Relaxed structures: C2HgN2O2

Hydrostatic pressure was applied to C2HgN2O2. The atoms and the lattice relaxed at each pressure.

C2HgN2O2 (Cmce), relaxed in HSE06+D3 (VASP):
{"group": "Cmce", "cell": {"a": 5.57, "b": 10.557, "c": 7.647}, "sites": [["C", "8f", 0, 0.1796, 0.9088], ["Hg", "4a", 0, 0, 0], ["N", "8f", 0, 0.2126, 0.38], ["O", "8f", 0, 0.0985, 0.3506]]}

C2HgN2O2 (Cmce), at 1.5 GPa, relaxed in HSE06+D3 (VASP):
{"group": "Cmce", "cell": {"a": 5.398, "b": 10.666, "c": 7.172}, "sites": [["C", "8f", 0, 0.1781, 0.9033], ["Hg", "4a", 0, 0, 0], ["N", "8f", 0, 0.2143, 0.383], ["O", "8f", 0, 0.1002, 0.3615]]}

C2HgN2O2 (Cmce), at 1.5 GPa, relaxed in rev-vdW-DF2 (VASP):
{"group": "Cmce", "cell": {"a": 5.361, "b": 10.824, "c": 6.811}, "sites": [["C", "8f", 0, 0.1761, 0.897], ["Hg", "4a", 0, 0, 0], ["N", "8f", 0, 0.2159, 0.3876], ["O", "8f", 0, 0.1017, 0.374]]}

C2HgN2O2 (Cmce), at 1.5 GPa, relaxed in r2SCAN+D3(BJ) (VASP):
{"group": "Cmce", "cell": {"a": 5.314, "b": 10.772, "c": 6.781}, "sites": [["C", "8f", 0, 0.1764, 0.8974], ["Hg", "4a", 0, 0, 0], ["N", "8f", 0, 0.2157, 0.3872], ["O", "8f", 0, 0.1015, 0.3735]]}

C2HgN2O2 (Cmce), at 3 GPa, relaxed in HSE06+D3 (VASP):
{"group": "Cmce", "cell": {"a": 5.343, "b": 10.791, "c": 6.701}, "sites": [["C", "8f", 0, 0.1766, 0.899], ["Hg", "4a", 0, 0, 0], ["N", "8f", 0, 0.2165, 0.3879], ["O", "8f", 0, 0.1029, 0.3755]]}

C2HgN2O2 (Cmce), at 3 GPa, relaxed in rev-vdW-DF2 (VASP):
{"group": "Cmce", "cell": {"a": 5.304, "b": 10.89, "c": 6.456}, "sites": [["C", "8f", 0, 0.1754, 0.8933], ["Hg", "4a", 0, 0, 0], ["N", "8f", 0, 0.2171, 0.3917], ["O", "8f", 0, 0.1032, 0.3852]]}

C2HgN2O2 (Cmce), at 3 GPa, relaxed in r2SCAN+D3(BJ) (VASP):
{"group": "Cmce", "cell": {"a": 5.268, "b": 10.833, "c": 6.449}, "sites": [["C", "8f", 0, 0.1758, 0.894], ["Hg", "4a", 0, 0, 0], ["N", "8f", 0, 0.2168, 0.3909], ["O", "8f", 0, 0.1029, 0.3838]]}

C2HgN2O2 (Cmce), at 4.5 GPa, relaxed in HSE06+D3 (VASP):
{"group": "Cmce", "cell": {"a": 5.287, "b": 10.827, "c": 6.449}, "sites": [["C", "8f", 0, 0.1763, 0.8966], ["Hg", "4a", 0, 0, 0], ["N", "8f", 0, 0.2171, 0.3905], ["O", "8f", 0, 0.1036, 0.3832]]}

C2HgN2O2 (Cmce), at 4.5 GPa, relaxed in rev-vdW-DF2 (VASP):
{"group": "Cmce", "cell": {"a": 5.241, "b": 10.899, "c": 6.259}, "sites": [["C", "8f", 0, 0.1754, 0.8907], ["Hg", "4a", 0, 0, 0], ["N", "8f", 0, 0.2173, 0.3934], ["O", "8f", 0, 0.1035, 0.3909]]}

C2HgN2O2 (Cmce), at 4.5 GPa, relaxed in r2SCAN+D3(BJ) (VASP):
{"group": "Cmce", "cell": {"a": 5.212, "b": 10.846, "c": 6.259}, "sites": [["C", "8f", 0, 0.1757, 0.8917], ["Hg", "4a", 0, 0, 0], ["N", "8f", 0, 0.2171, 0.3926], ["O", "8f", 0, 0.1032, 0.3896]]}
